Relaxed structures: CrFCl2

In CrFCl2, one Cl atom in 16 was replaced by S, Se or Br. All runs used one cell of 32 atoms, in which the atoms and the lattice relaxed.

CrFCl2 (Immm), spin-polarized, relaxed in r2SCAN+rVV10:
{"group": "Immm", "cell": {"a": 3.357, "b": 3.81, "c": 11.694}, "sites": [["Cl", "4j", 0, 0.5, 0.3604], ["Cr", "2a", 0, 0, 0], ["F", "2d", 0, 0.5, 0]]}

CrFCl2 (Immm), spin-polarized, relaxed in rVV10:
{"group": "Immm", "cell": {"a": 3.384, "b": 3.854, "c": 11.587}, "sites": [["Cl", "4j", 0, 0.5, 0.3576], ["Cr", "2a", 0, 0, 0], ["F", "2d", 0, 0.5, 0]]}

S substituting for Cl in CrFCl2 (Immm), 1 in 16, spin-polarized, relaxed in r2SCAN+rVV10:
32
Lattice="1.6738 5.7143 -5.8561 -1.6842 -5.7102 -5.8548 -6.7146 7.616 -0.0082" pbc="T T T"
Cl -1.688 0.003 -10.093
Cl -1.688 3.808 -10.08
Cl -5.042 3.862 -10.079
S -5.01 7.616 -10.077
Cl -3.359 1.9 -7.489
Cl 0.003 1.895 -7.484
Cl -6.717 5.726 -7.493
Cl -3.368 5.727 -7.495
F -1.664 -3.805 -5.85
Cr -5.035 -1.902 -5.861
Cr -1.681 -1.903 -5.851
F -5.024 0.003 -5.885
Cr -1.7 1.906 -5.863
F -5.032 3.809 -5.891
F -1.686 3.81 -5.87
Cr -5.034 5.714 -5.861
Cr -1.681 5.714 -5.865
Cr -5.042 9.524 -5.855
F -5.029 11.425 -5.865
F -1.683 -0.002 -5.841
Cr -5.104 1.906 -5.815
F -5.04 7.619 -5.832
F -1.695 7.622 -5.845
Cl -3.375 1.913 -4.227
Cl -0.01 1.914 -4.223
Cl -6.717 5.672 -4.225
Cl -3.362 5.704 -4.227
Cl -1.71 0.008 -1.662
Cl -5.036 7.614 -1.652
Cl -5.036 3.801 -1.633
Cl -1.67 3.796 -1.633
Cr -0.002 0 -0.025

S substituting for Cl in CrFCl2 (Immm), 1 in 16, spin-polarized, relaxed in rVV10:
32
Lattice="1.6837 5.7731 -5.7942 -1.6967 -5.7723 -5.7969 -6.7591 7.6964 -0.0074" pbc="T T T"
Cl -1.688 0 -9.955
S -5.036 7.694 -9.955
Cl -1.702 3.847 -9.941
Cl -5.077 3.911 -9.943
Cl -6.759 5.793 -7.451
Cl -3.385 1.917 -7.437
Cl 0.001 1.9 -7.44
Cl -3.387 5.79 -7.449
F -5.061 3.835 -5.855
F -1.68 -3.845 -5.808
Cr -5.068 -1.921 -5.803
Cr -1.694 -1.925 -5.793
F -5.053 0.015 -5.844
F -1.697 -0.005 -5.771
Cr -1.718 1.924 -5.803
F -1.692 3.85 -5.81
Cr -5.066 5.769 -5.799
Cr -1.684 5.774 -5.802
F -5.071 7.694 -5.756
F -1.704 7.704 -5.775
Cr -5.079 9.622 -5.79
F -5.07 11.541 -5.819
Cr -5.194 1.925 -5.719
Cl -3.417 1.935 -4.151
Cl -0.012 1.935 -4.14
Cl -6.761 5.716 -4.149
Cl -3.383 5.754 -4.146
Cl -1.719 0.012 -1.679
Cl -1.681 3.843 -1.652
Cl -5.067 7.693 -1.677
Cl -5.07 3.835 -1.65
Cr -6.74 7.696 -0.027

Se substituting for Cl in CrFCl2 (Immm), 1 in 16, spin-polarized, relaxed in r2SCAN+rVV10:
32
Lattice="1.6795 5.7193 -5.8911 -1.6907 -5.7099 -5.8849 -6.7407 7.6195 -0.0118" pbc="T T T"
Cl -1.722 0.01 -10.162
Cl -5.063 3.866 -10.153
Cl -1.696 3.817 -10.15
Se -5.044 7.622 -10.003
Cl -3.349 1.906 -7.543
Cl 0.009 1.91 -7.525
Cl -6.75 5.708 -7.526
Cl -3.387 5.718 -7.535
F -1.691 -3.803 -5.876
Cr -5.05 -1.9 -5.895
Cr -1.694 -1.901 -5.886
F -5.029 0.001 -5.914
F -1.681 0 -5.89
Cr -5.079 1.91 -5.866
Cr -1.697 1.91 -5.906
F -5.042 3.819 -5.915
F -1.691 3.815 -5.907
Cr -5.056 5.719 -5.899
Cr -1.695 5.719 -5.909
F -5.06 7.626 -5.892
F -1.71 7.628 -5.894
Cr -5.062 9.532 -5.897
F -5.064 11.433 -5.9
Cl -3.359 1.914 -4.267
Cl -0.005 1.909 -4.264
Cl -6.745 5.684 -4.266
Cl -3.38 5.72 -4.269
Cl -1.732 0.007 -1.675
Cl -5.05 3.822 -1.635
Cl -1.677 3.796 -1.637
Cl -5.057 7.619 -1.629
Cr -0.031 0.001 -0.026

Se substituting for Cl in CrFCl2 (Immm), 1 in 16, spin-polarized, relaxed in rVV10:
32
Lattice="1.6873 5.7776 -5.8246 -1.7066 -5.7741 -5.8266 -6.7876 7.7011 -0.0124" pbc="T T T"
Cl -1.731 0.005 -10.019
Cl -5.105 3.912 -10.014
Cl -1.717 3.852 -10.006
Se -5.077 7.698 -9.869
Cl -3.381 1.925 -7.489
Cl 0.005 1.919 -7.477
Cl -6.797 5.771 -7.484
Cl -3.409 5.779 -7.487
F -5.059 0.008 -5.874
F -5.074 3.847 -5.875
F -1.709 -3.845 -5.829
Cr -5.087 -1.92 -5.839
Cr -1.71 -1.925 -5.827
F -1.7 -0.004 -5.822
Cr -5.163 1.928 -5.773
Cr -1.719 1.927 -5.842
F -1.702 3.853 -5.842
Cr -5.091 5.775 -5.836
Cr -1.702 5.778 -5.843
F -5.096 7.703 -5.819
F -1.724 7.71 -5.824
Cr -5.103 9.631 -5.829
F -5.109 11.549 -5.844
Cl -3.402 1.934 -4.187
Cl -0.01 1.925 -4.178
Cl -6.796 5.731 -4.191
Cl -3.406 5.773 -4.186
Cl -1.746 0.009 -1.698
Cl -1.687 3.84 -1.659
Cl -5.085 3.862 -1.653
Cl -5.09 7.699 -1.65
Cr -0.019 0 -0.024

Br substituting for Cl in CrFCl2 (Immm), 1 in 16, spin-polarized, relaxed in r2SCAN+rVV10:
32
Lattice="1.684 5.7165 -5.8993 -1.6839 -5.7172 -5.8997 -6.7363 7.6226 0.0004" pbc="T T T"
Cl -1.709 0.002 -10.169
Cl -5.052 3.803 -10.175
Cl -1.684 3.811 -10.167
Br -5.052 7.622 -10.013
Cl -3.352 1.908 -7.547
Cl 0.002 1.918 -7.538
Cl -6.744 5.693 -7.53
Cl -3.37 5.704 -7.538
F -1.708 -3.811 -5.902
Cr -5.047 -1.905 -5.902
Cr -1.689 -1.907 -5.902
F -5.029 -0.001 -5.901
F -1.678 -0.001 -5.914
Cr -5.023 1.905 -5.901
Cr -1.677 1.905 -5.908
F -5.033 3.812 -5.9
F -1.684 3.811 -5.899
Cr -5.052 5.716 -5.906
Cr -1.691 5.717 -5.907
Cr 1.655 5.717 -5.901
F -5.052 7.622 -5.927
F -1.69 7.623 -5.913
Cr -5.052 9.529 -5.906
F -5.071 11.432 -5.899
Cl -3.342 1.903 -4.27
Cl 0.006 1.895 -4.273
Cl -6.736 5.724 -4.275
Cl -3.374 5.727 -4.273
Cl -1.7 -0.003 -1.647
Cl -5.045 3.835 -1.631
Cl -1.684 3.811 -1.638
Cl -5.052 7.622 -1.605

Br substituting for Cl in CrFCl2 (Immm), 1 in 16, spin-polarized, relaxed in rVV10:
32
Lattice="1.6982 5.7805 -5.8362 -1.6982 -5.784 -5.8394 -6.7923 7.7095 0.0021" pbc="T T T"
Cl -1.723 0 -10.027
Cl -5.093 3.842 -10.033
Cl -1.698 3.851 -10.025
Br -5.094 7.706 -9.869
Cl -3.378 1.931 -7.505
Cl 0 1.943 -7.492
Cl -6.8 5.752 -7.484
Cl -3.397 5.763 -7.491
F -1.692 -0.003 -5.855
F -5.094 7.708 -5.867
F -1.704 7.709 -5.853
F -1.723 -3.856 -5.842
Cr -5.088 -1.928 -5.842
Cr -1.705 -1.93 -5.842
F -5.069 -0.002 -5.841
Cr -5.063 1.925 -5.841
Cr -1.692 1.926 -5.844
F -5.075 3.854 -5.834
F -1.698 3.853 -5.83
Cr -5.094 5.779 -5.841
Cr -1.704 5.78 -5.843
Cr 1.667 5.781 -5.84
Cr -5.095 9.636 -5.84
F -5.113 11.562 -5.832
Cl -3.371 1.921 -4.189
Cl 0.006 1.912 -4.192
Cl -6.793 5.789 -4.195
Cl -3.402 5.794 -4.191
Cl -1.717 -0.005 -1.668
Cl -1.698 3.855 -1.657
Cl -5.086 3.883 -1.647
Cl -5.094 7.71 -1.62
